Relaxed structures from a DFT study of Li on Sn's site in SnO2 (P42/mnm)

They can include metastable forms, forms that only their symmetry keeps from distorting, and reference structures, such as a clean host or a free molecule. Many lattices were held, and may come from another functional.

A supercell with the defect (1 Li, 48 O and 23 Sn atoms, charge -3), relaxed in r2SCAN:
72
Lattice="9.5296 0 0 0 9.5296 0 0 0 9.6208" pbc="T T T"
Li 0 0 0
Sn 4.765 0 0
O 1.476 1.476 0
O 6.177 1.489 0
O 3.329 3.329 0
O 8.041 3.353 0
Sn 0 4.765 0
Sn 4.765 4.765 0
O 1.489 6.177 0
O 6.2 6.2 0
O 3.353 8.041 0
O 8.053 8.053 0
O 3.845 0.917 1.613
Sn 2.341 2.341 1.571
Sn 7.184 2.346 1.605
O 0.917 3.844 1.613
O 5.703 3.827 1.611
O 3.827 5.702 1.611
O 8.612 5.685 1.613
Sn 2.346 7.184 1.606
Sn 7.189 7.188 1.571
O 5.685 8.612 1.613
O 8.574 0.955 1.673
O 0.956 8.574 1.673
Sn 0 0 3.141
Sn 4.765 0 3.209
O 1.472 1.472 3.226
O 6.172 1.491 3.229
O 3.304 3.304 3.189
O 8.039 3.358 3.229
Sn 0 4.765 3.209
Sn 4.765 4.765 3.196
O 1.491 6.172 3.229
O 6.226 6.225 3.189
O 3.358 8.039 3.229
O 8.057 8.057 3.226
O 3.828 0.914 4.81
O 8.611 0.919 4.81
Sn 2.39 2.39 4.81
Sn 7.162 2.368 4.81
O 0.914 3.828 4.811
O 5.686 3.844 4.811
O 3.844 5.686 4.81
O 8.616 5.701 4.81
Sn 7.14 7.14 4.81
Sn 2.368 7.162 4.811
O 0.919 8.611 4.811
O 5.701 8.616 4.811
Sn 4.765 0 6.412
O 1.472 1.473 6.395
O 6.172 1.491 6.392
O 3.304 3.304 6.432
O 8.039 3.358 6.392
Sn 0 4.765 6.412
Sn 4.765 4.765 6.425
O 1.491 6.172 6.392
O 6.225 6.226 6.432
O 3.358 8.039 6.392
O 8.057 8.057 6.395
Sn 0 0 6.48
O 8.574 0.955 7.948
O 0.955 8.575 7.948
O 3.845 0.917 8.008
Sn 2.341 2.341 8.05
Sn 7.184 2.346 8.015
O 0.917 3.845 8.008
O 5.703 3.827 8.01
O 3.827 5.702 8.01
O 8.612 5.685 8.008
Sn 2.346 7.184 8.016
Sn 7.188 7.188 8.05
O 5.685 8.612 8.008

A supercell with the defect (1 Li, 128 O and 63 Sn atoms, charge -3), relaxed in r2SCAN:
192
Lattice="-9.5296 -9.5296 0 9.5296 -9.5296 0 0 -9.5296 12.8278" pbc="T T T"
O -1.505 -15.688 0
Sn -0.004 -14.307 0
O -3.303 -12.832 0
O 1.446 -12.825 0
O -6.159 -11.034 0
O -1.452 -10.981 0
O 3.296 -10.976 0
Sn -4.777 -9.534 0
Sn 0 -9.53 0
Sn 4.777 -9.525 0
O -3.296 -8.083 0
O 1.452 -8.078 0
O -8.046 -8.046 0
O 6.159 -8.025 0
O -6.193 -6.193 0
O -1.446 -6.234 0
O 3.303 -6.227 0
Sn -4.765 -4.765 0
Sn 0.004 -4.753 0
Sn 4.765 -4.765 0
O 1.505 -3.371 0
O -3.337 -3.337 0
O -1.483 -1.483 0
Li 0 0 0
Sn -2.35 -16.709 1.6
Sn 2.347 -16.712 1.566
O -3.837 -15.223 1.608
O 0.929 -15.186 1.615
O -5.693 -13.366 1.608
O 3.831 -13.36 1.611
O -0.914 -13.34 1.605
Sn -7.18 -11.879 1.6
Sn -2.381 -11.911 1.606
Sn 2.381 -11.911 1.605
Sn 7.182 -11.877 1.566
O 0.922 -10.452 1.612
O 5.656 -10.459 1.615
O -3.81 -10.444 1.605
O -5.656 -8.601 1.615
O -0.922 -8.607 1.612
O 3.81 -8.615 1.605
Sn -2.381 -7.148 1.605
Sn 2.381 -7.148 1.606
O -3.831 -5.699 1.611
O 0.914 -5.719 1.605
O -0.929 -3.874 1.615
O -0.962 -18.097 1.651
O -8.568 -10.492 1.651
Sn 0 -19.059 3.092
O -3.369 -17.563 3.226
O 1.471 -17.588 3.217
O -1.496 -15.69 3.226
O 3.309 -15.75 3.184
Sn -4.765 -14.294 3.202
Sn -0.007 -14.289 3.207
Sn 4.765 -14.294 3.197
O -8.033 -12.898 3.226
O -3.302 -12.831 3.218
O 1.447 -12.822 3.216
O 6.22 -12.839 3.184
O -6.161 -11.026 3.226
O -1.454 -10.983 3.218
O 3.293 -10.977 3.216
O 8.058 -11.001 3.217
Sn -4.759 -9.537 3.207
Sn 0 -9.529 3.225
Sn 4.759 -9.523 3.207
O -3.293 -8.082 3.216
O 1.454 -8.076 3.218
O -1.447 -6.237 3.216
O 3.302 -6.228 3.218
Sn 0.007 -4.77 3.207
O 0.924 -19.984 4.786
O -0.925 -18.135 4.786
O 3.853 -18.13 4.812
Sn -2.376 -16.683 4.797
Sn 2.387 -16.673 4.787
O -3.843 -15.217 4.82
O 0.929 -15.206 4.812
O 5.691 -15.221 4.809
O -5.687 -13.372 4.82
O -0.915 -13.35 4.82
O 3.839 -13.368 4.809
O 8.601 -13.382 4.812
Sn -7.153 -11.906 4.797
Sn -2.379 -11.908 4.823
Sn 2.379 -11.909 4.818
Sn 7.143 -11.916 4.787
O 0.922 -10.451 4.834
O 5.677 -10.459 4.812
O -3.821 -10.445 4.82
O -0.922 -8.608 4.834
O 3.821 -8.614 4.821
Sn -2.38 -7.15 4.818
Sn 2.379 -7.15 4.823
O 0.915 -5.709 4.82
O -1.461 -20.52 6.398
Sn 0 -19.059 6.366
O -3.311 -17.598 6.409
O 1.46 -17.599 6.398
O 6.218 -17.598 6.419
O -6.222 -15.752 6.425
O 3.307 -15.752 6.403
O -1.461 -15.748 6.409
O 8.069 -15.748 6.418
Sn -4.765 -14.294 6.415
Sn 0 -14.294 6.414
Sn 4.765 -14.295 6.412
O -8.069 -12.841 6.409
O -3.307 -12.836 6.425
O 1.461 -12.841 6.418
O 6.222 -12.837 6.403
O -6.218 -10.99 6.409
O -1.46 -10.99 6.429
O 3.311 -10.99 6.419
Sn -4.765 -9.53 6.414
Sn 4.765 -9.53 6.414
O 1.461 -8.069 6.429
Sn 0 -4.765 6.414
Sn 0 -9.529 6.461
O -0.915 -22.88 8.007
Sn -2.379 -21.438 8.004
Sn 2.38 -21.439 8.01
O -3.821 -19.975 8.007
O 0.922 -19.981 7.994
O -5.677 -18.13 8.015
O -0.922 -18.138 7.994
O 3.821 -18.144 8.007
Sn -7.143 -16.672 8.041
Sn -2.379 -16.68 8.01
Sn 2.379 -16.68 8.004
Sn 7.153 -16.683 8.031
O -8.601 -15.206 8.016
O -3.839 -15.221 8.019
O 0.915 -15.238 8.007
O 5.687 -15.217 8.008
O -5.691 -13.368 8.019
O -0.929 -13.382 8.016
O 3.843 -13.372 8.008
Sn -2.387 -11.916 8.041
Sn 2.376 -11.906 8.031
O -3.853 -10.458 8.016
O 0.925 -10.454 8.042
O -0.924 -8.605 8.042
Sn -0.007 -23.818 9.621
O -3.302 -22.361 9.609
O 1.447 -22.352 9.611
O -1.454 -20.513 9.61
O 3.293 -20.506 9.611
Sn -4.759 -19.066 9.621
Sn 0 -19.059 9.602
Sn 4.759 -19.052 9.621
O -8.058 -17.588 9.611
O -3.293 -17.612 9.611
O 1.454 -17.606 9.61
O 6.161 -17.563 9.602
O -1.447 -15.766 9.611
O 3.302 -15.757 9.609
O -6.22 -15.75 9.643
O 8.033 -15.69 9.601
Sn -4.765 -14.294 9.631
Sn 0.007 -14.3 9.621
Sn 4.765 -14.294 9.626
O 1.496 -12.898 9.601
O -3.309 -12.839 9.643
O -1.471 -11 9.611
O 3.368 -11.026 9.601
Sn 0 -9.529 9.736
O 0.929 -24.715 11.213
O -0.914 -22.869 11.223
O 3.831 -22.89 11.217
Sn -2.381 -21.44 11.222
Sn 2.381 -21.441 11.223
O -3.81 -19.973 11.223
O 0.922 -19.982 11.216
O 5.656 -19.988 11.213
O -5.656 -18.13 11.212
O -0.922 -18.137 11.216
O 3.811 -18.145 11.223
O 8.568 -18.097 11.177
Sn -2.381 -16.678 11.223
Sn 2.381 -16.678 11.222
Sn 7.18 -16.709 11.228
O -3.831 -15.229 11.217
O 0.914 -15.249 11.223
O 5.693 -15.223 11.22
O -0.929 -13.403 11.213
O 3.837 -13.366 11.22
Sn 2.35 -11.879 11.228
O 0.962 -10.491 11.177
Sn -7.182 -16.712 11.261
Sn -2.347 -11.877 11.262

A supercell with the defect (1 Li, 48 O and 23 Sn atoms, charge -3), relaxed in HSE06:
72
Lattice="9.5124 0 0 0 9.5124 0 0 0 9.5805" pbc="T T T"
Li 0 0 0
Sn 4.756 0 0
O 1.483 1.483 0
O 6.169 1.484 0
O 3.325 3.325 0
O 8.028 3.343 0
Sn 0 4.756 0
Sn 4.756 4.756 0
O 1.484 6.169 0
O 6.187 6.187 0
O 3.343 8.028 0
O 8.029 8.029 0
O 3.84 0.916 1.606
Sn 2.34 2.34 1.565
Sn 7.171 2.341 1.599
O 0.916 3.84 1.606
O 5.691 3.821 1.605
O 3.821 5.691 1.605
O 8.597 5.672 1.606
Sn 2.341 7.171 1.599
Sn 7.173 7.173 1.565
O 5.672 8.597 1.606
O 8.555 0.957 1.677
O 0.957 8.555 1.677
Sn 0 0 3.128
Sn 4.756 0 3.195
O 1.472 1.472 3.212
O 6.162 1.487 3.216
O 3.298 3.298 3.177
O 8.025 3.35 3.216
Sn 0 4.756 3.195
Sn 4.756 4.756 3.183
O 1.487 6.162 3.216
O 6.215 6.215 3.177
O 3.35 8.025 3.216
O 8.04 8.04 3.212
O 3.823 0.912 4.79
O 8.596 0.916 4.79
Sn 2.385 2.385 4.79
Sn 7.15 2.363 4.79
O 0.912 3.823 4.79
O 5.675 3.838 4.79
O 3.838 5.675 4.79
O 8.6 5.689 4.79
Sn 2.363 7.15 4.79
Sn 7.127 7.127 4.79
O 0.916 8.596 4.79
O 5.689 8.6 4.79
Sn 4.756 0 6.385
O 1.472 1.472 6.368
O 6.162 1.487 6.364
O 3.298 3.298 6.403
O 8.025 3.35 6.364
Sn 0 4.756 6.385
Sn 4.756 4.756 6.397
O 1.487 6.162 6.364
O 6.215 6.215 6.403
O 3.35 8.025 6.364
O 8.04 8.04 6.368
Sn 0 0 6.452
O 8.555 0.957 7.903
O 0.957 8.555 7.904
O 3.84 0.916 7.974
Sn 2.34 2.34 8.015
Sn 7.171 2.341 7.981
O 0.916 3.84 7.975
O 5.691 3.821 7.975
O 3.821 5.691 7.975
O 8.597 5.672 7.974
Sn 2.341 7.172 7.982
Sn 7.173 7.173 8.015
O 5.672 8.597 7.975

A supercell with the defect (1 Li, 48 O and 23 Sn atoms, charge -3), relaxed in PBEsol:
72
Lattice="9.5435 0 0 0 9.5435 0 0 0 9.6478" pbc="T T T"
Li 0 0 0
Sn 4.772 0 0
O 1.477 1.477 0
O 6.187 1.494 0
O 3.333 3.333 0
O 8.049 3.356 0
Sn 0 4.772 0
Sn 4.772 4.772 0
O 1.494 6.187 0
O 6.211 6.211 0
O 3.356 8.049 0
O 8.067 8.067 0
O 3.852 0.917 1.617
Sn 2.346 2.345 1.574
Sn 7.199 2.345 1.61
O 5.711 3.832 1.615
O 0.917 3.851 1.617
O 3.833 5.711 1.616
O 8.627 5.692 1.617
Sn 2.345 7.198 1.611
Sn 7.198 7.198 1.574
O 5.693 8.627 1.617
O 8.595 0.949 1.664
O 0.949 8.594 1.664
Sn 0 0 3.149
Sn 4.772 0 3.217
O 1.477 1.476 3.234
O 6.183 1.495 3.237
O 3.307 3.307 3.197
O 8.049 3.361 3.237
Sn 0 4.772 3.217
Sn 4.772 4.772 3.204
O 1.495 6.183 3.238
O 6.237 6.237 3.197
O 3.361 8.049 3.238
O 8.067 8.067 3.234
O 3.835 0.913 4.824
O 8.626 0.917 4.824
Sn 2.395 2.395 4.824
Sn 7.172 2.371 4.824
O 0.913 3.835 4.824
O 5.693 3.851 4.824
O 3.851 5.693 4.824
O 8.63 5.709 4.824
Sn 7.149 7.149 4.824
Sn 2.371 7.172 4.824
O 0.917 8.626 4.824
O 5.709 8.63 4.824
Sn 4.772 0 6.43
O 1.476 1.477 6.414
O 6.183 1.495 6.41
O 8.049 3.361 6.41
Sn 0 4.772 6.43
Sn 4.772 4.772 6.444
O 1.495 6.183 6.411
O 3.361 8.049 6.411
O 8.067 8.067 6.414
Sn 0 0 6.498
O 3.307 3.307 6.451
O 6.237 6.237 6.451
O 3.851 0.917 8.031
O 8.594 0.949 7.984
Sn 7.198 2.345 8.037
O 5.711 3.833 8.032
O 0.917 3.852 8.031
O 3.833 5.711 8.033
O 8.627 5.693 8.031
Sn 2.345 7.199 8.038
O 0.949 8.595 7.984
O 5.692 8.627 8.031
Sn 2.345 2.346 8.074
Sn 7.198 7.198 8.074
